Computed properties of Sn3Pb3Se2Te4 (Cm)

Sn3Pb3Se2Te4 was built from Sn3Ge3Se2Te4 (Cm; itself made from GeTe by substitution) by replacing Ge by Pb.

VASP relaxed the cell in r2SCAN+rVV10, with PBE PAW potentials (Se, Sn_d, Te, Pb_d), a 500 eV cutoff, Gaussian smearing of 0.1 eV. That geometry also served for the hybrid HSE06 (VASP) and AK13 (VASP). A copy was also relaxed with rev-vdW-DF2 (VASP).

Computing times, on virtual CPUs of a shared Intel Xeon server
Method | k-points | One run
r2SCAN+rVV10 (VASP) | 8×5×8 | 5.9 min on 16 CPUs
rev-vdW-DF2 (VASP) | 8×5×8 | 3.4 min on 16 CPUs
AK13 (VASP) | 8×5×8 | 5.2 min on 6 CPUs
SCAN (VASP) | 8×5×8 | 16 min on 2 CPUs
HSE06 (VASP) | 4×3×4 | 63 min on 16 CPUs
One run is the wall time to compute the 12-atom cell from scratch, at fixed geometry with those k-points, plus any analysis of its bands, orbitals and charges, which differs between methods.

Spin-orbit coupling is left out of the properties listed below, though the crystal holds Pb and Te. AK13 is Armiento and Kümmel's GGA for exchange, whose potential mimics the derivative discontinuity, with no correlation.

Band gap (eV): r2SCAN+rVV10 gives 0.37, HSE06 gives 0.52, rev-vdW-DF2 gives 0.24, AK13 gives 0.97
Formation energy (eV/atom): r2SCAN+rVV10 gives −0.432, rev-vdW-DF2 gives −0.400
Volume per atom (Å³): r2SCAN+rVV10 gives 31.29, rev-vdW-DF2 gives 31.67

In r2SCAN+rVV10 the gap is direct; the valence edge is mainly Te p and Sn s; the conduction edge is mainly Sn p and Pb p.

data_Sn3Pb3Se2Te4
_symmetry_space_group_name_H-M 'Cm'
_symmetry_Int_Tables_number 8
_cell_length_a 23.148
_cell_length_b 4.458
_cell_length_c 7.719
_cell_angle_alpha 90
_cell_angle_beta 109.48
_cell_angle_gamma 90
loop_
_atom_site_label
_atom_site_fract_x
_atom_site_fract_y
_atom_site_fract_z
Pb1 0.4953 0 0.5039
Pb2 0.8353 0 0.1613
Pb3 0.1694 0 0.8445
Se1 0.7475 0 0.756
Se2 0.4158 0 0.0881
Sn1 0.9951 0 0.0128
Sn2 0.6691 0 0.356
Sn3 0.3291 0 0.6954
Te1 0.082 0 0.4234
Te2 0.58 0 0.935
Te3 0.9091 0 0.5991
Te4 0.2512 0 0.2717